Relaxed structures: NbSe2Br2

In NbSe2Br2, one Se atom in 20 (site 1 of 2) was replaced by P or Te. All runs used one cell of 50 atoms, in which the atoms and the lattice relaxed.

NbSe2Br2 (C2/m), relaxed in r2SCAN+D3(BJ):
{"group": "C2/m", "cell": {"a": 6.665, "b": 11.695, "c": 7.111, "beta": 111.81}, "sites": [["Br", "8j", 0.2213, 0.2082, 0.7683], ["Nb", "4g", 0, 0.1256, 0], ["Se", "4i", 0.145, 0, 0.3306], ["Se", "4i", 0.151, 0.5, 0.8655]]}

NbSe2Br2 (C2/m), relaxed in rVV10:
{"group": "C2/m", "cell": {"a": 6.73, "b": 11.872, "c": 7.094, "beta": 111.87}, "sites": [["Br", "8j", 0.2215, 0.2081, 0.764], ["Nb", "4g", 0, 0.1257, 0], ["Se", "4i", 0.1449, 0, 0.3372], ["Se", "4i", 0.1484, 0.5, 0.8636]]}

P substituting for Se (site 1 of 2) in NbSe2Br2 (C2/m), 1 in 20, spin-polarized, relaxed in r2SCAN+D3(BJ):
50
Lattice="-9.287 0 6.5626 7.3586 5.8721 6.5673 -7.3586 5.8721 -6.5673" pbc="T T T"
P -7.388 5.872 -4.586
Se -10.055 5.872 -2.19
Se -3.445 5.872 -2.18
Br -4.566 2.447 -1.528
Br -4.566 9.297 -1.528
Se -11.948 5.872 -0.906
Se -5.325 5.872 -0.891
Nb 0.003 1.559 0.01
Nb -9.982 4.402 -0.009
Nb -3.353 4.403 0.004
Nb -9.982 7.342 -0.009
Nb -3.353 7.342 0.004
Nb 0.003 10.186 0.01
Se -14.744 5.872 0.908
Se -8.017 5.872 0.888
Se -1.384 5.872 0.897
Br -8.747 2.447 1.526
Br -2.098 2.461 1.534
Br -5.426 3.42 1.528
Br 1.231 3.45 1.532
Br -5.426 8.324 1.528
Br 1.231 8.294 1.532
Br -8.747 9.297 1.526
Br -2.098 9.283 1.534
Se -9.902 5.872 2.172
Se -3.265 5.872 2.184
Se -6.027 5.872 4.39
Se 0.612 5.872 4.386
Br -7.17 2.477 5.04
Br -0.532 2.452 5.04
Br -3.853 3.431 5.041
Br -10.529 3.457 5.046
Br -10.529 8.288 5.046
Br -3.853 8.313 5.041
Br -7.17 9.267 5.04
Br -0.532 9.293 5.04
Se -7.906 5.872 5.681
Se -1.269 5.872 5.676
Se 5.423 5.872 5.675
Nb -5.935 4.402 6.569
Nb 0.697 4.4 6.567
Nb -5.935 7.342 6.569
Nb 0.697 7.345 6.567
Se 2.671 5.872 7.448
Se -3.968 5.872 7.466
Br -4.721 2.443 8.089
Br -4.721 9.301 8.089
Se 0.795 5.872 8.746
Se -5.851 5.872 8.753
Se -1.93 5.872 11.004

P substituting for Se (site 1 of 2) in NbSe2Br2 (C2/m), 1 in 20, spin-polarized, relaxed in rVV10:
50
Lattice="-9.3636 0 6.5267 7.4372 5.9605 6.5567 -7.4372 5.9605 -6.5567" pbc="T T T"
P -7.486 5.961 -4.544
Se -10.137 5.961 -2.241
Se -3.458 5.961 -2.225
Br -4.598 2.482 -1.561
Br -4.598 9.439 -1.561
Se -12.077 5.961 -0.93
Se -5.388 5.961 -0.916
Nb 0.003 1.573 0.014
Nb -10.075 4.467 -0.024
Nb -3.384 4.466 -0.006
Nb -10.075 7.454 -0.024
Nb -3.384 7.455 -0.006
Nb 0.003 10.348 0.014
Se -14.868 5.961 0.915
Se -8.075 5.961 0.884
Se -1.381 5.961 0.901
Br -8.838 2.481 1.536
Br -5.487 3.475 1.539
Br -5.487 8.446 1.539
Br -8.838 9.44 1.536
Br -2.131 2.496 1.553
Br 1.23 3.502 1.558
Br 1.23 8.419 1.558
Br -2.131 9.425 1.553
Se -10.006 5.961 2.194
Se -3.31 5.961 2.21
Se -6.062 5.961 4.327
Se 0.639 5.961 4.327
Br -7.215 2.507 4.988
Br -0.516 2.485 4.993
Br -10.603 3.507 4.987
Br -3.87 3.486 4.993
Br -10.603 8.414 4.987
Br -3.87 8.435 4.993
Br -7.215 9.414 4.988
Br -0.516 9.436 4.993
Se -7.987 5.961 5.642
Se -1.287 5.961 5.642
Se 5.467 5.961 5.646
Nb -5.981 4.466 6.542
Nb 0.713 4.465 6.543
Nb -5.981 7.455 6.542
Nb 0.713 7.456 6.543
Se 2.723 5.961 7.432
Se -3.98 5.961 7.451
Br -4.764 2.479 8.087
Br -4.764 9.442 8.087
Se -5.91 5.961 8.763
Se 0.803 5.961 8.759
Se -1.909 5.961 10.923

Te substituting for Se (site 1 of 2) in NbSe2Br2 (C2/m), 1 in 20, relaxed in r2SCAN+D3(BJ):
50
Lattice="-9.3276 0 6.6679 7.3496 5.8586 6.6149 -7.3496 5.8586 -6.6149" pbc="T T T"
Te -7.173 5.859 -4.225
Se -3.452 5.859 -2.165
Se -10.093 5.859 -2.146
Br -4.595 2.44 -1.508
Br -4.595 9.278 -1.508
Se -11.985 5.859 -0.867
Se -5.315 5.859 -0.847
Nb -10.018 4.388 0.037
Nb -3.34 4.388 0.016
Nb -10.018 7.33 0.037
Nb -3.34 7.329 0.016
Se -14.655 5.859 0.821
Se -8.048 5.859 0.929
Se -1.365 5.859 0.888
Br -2.087 2.453 1.532
Br 1.254 3.444 1.499
Br 1.254 8.273 1.499
Br -2.087 9.265 1.532
Br -8.761 2.44 1.567
Br -5.421 3.417 1.558
Br -5.421 8.3 1.558
Br -8.761 9.277 1.567
Se -9.93 5.859 2.218
Se -3.233 5.859 2.198
Se -6.072 5.859 4.451
Se 0.58 5.859 4.466
Br -7.25 2.461 5.099
Br -0.581 2.452 5.129
Br -10.591 3.423 5.135
Br -3.905 3.412 5.112
Br -10.591 8.294 5.135
Br -3.905 8.306 5.112
Br -7.25 9.256 5.099
Br -0.581 9.265 5.129
Se -7.955 5.859 5.739
Se 5.386 5.859 5.75
Se -1.295 5.859 5.766
Nb -5.989 4.391 6.636
Nb 0.677 4.39 6.65
Nb -5.989 7.326 6.636
Nb 0.677 7.327 6.65
Nb -9.319 1.483 6.656
Nb -9.319 10.235 6.656
Se -4.015 5.859 7.522
Se 2.65 5.859 7.533
Br -4.747 2.446 8.176
Br -4.747 9.271 8.176
Se -5.89 5.859 8.821
Se 0.774 5.859 8.832
Se -2.084 5.859 11.093

Te substituting for Se (site 1 of 2) in NbSe2Br2 (C2/m), 1 in 20, relaxed in rVV10:
50
Lattice="-9.4061 0 6.628 7.435 5.9459 6.6083 -7.435 5.9459 -6.6083" pbc="T T T"
Te -7.258 5.946 -4.185
Se -10.179 5.946 -2.202
Se -3.471 5.946 -2.206
Br -4.63 2.474 -1.541
Br -4.63 9.417 -1.541
Se -12.119 5.946 -0.899
Se -5.379 5.946 -0.86
Nb -10.118 4.452 0.018
Nb -3.37 4.452 0.012
Nb -10.118 7.44 0.018
Nb -3.37 7.439 0.012
Se -14.785 5.946 0.78
Se -8.114 5.946 0.923
Se -1.362 5.946 0.897
Br -2.116 2.484 1.55
Br 1.255 3.493 1.525
Br 1.255 8.398 1.525
Br -2.116 9.408 1.55
Br -8.857 2.474 1.574
Br -5.483 3.47 1.572
Br -5.483 8.422 1.572
Br -8.857 9.418 1.574
Se -10.042 5.946 2.236
Se -3.276 5.946 2.232
Se -6.105 5.946 4.383
Se 0.614 5.946 4.41
Br -7.299 2.499 5.034
Br -7.299 9.393 5.034
Br -0.566 2.49 5.085
Br -10.673 3.478 5.068
Br -3.921 3.465 5.061
Br -10.673 8.414 5.068
Br -3.921 8.426 5.061
Br -0.566 9.402 5.085
Se -8.036 5.946 5.693
Se -1.308 5.946 5.733
Se 5.437 5.946 5.729
Nb -9.397 1.506 6.609
Nb -6.036 4.456 6.604
Nb 0.697 4.455 6.632
Nb -6.036 7.436 6.604
Nb 0.697 7.437 6.632
Nb -9.397 10.386 6.609
Se -4.03 5.946 7.506
Se 2.705 5.946 7.527
Br -4.791 2.481 8.172
Br -4.791 9.411 8.172
Se -5.952 5.946 8.827
Se 0.783 5.946 8.851
Se -2.069 5.946 11.001
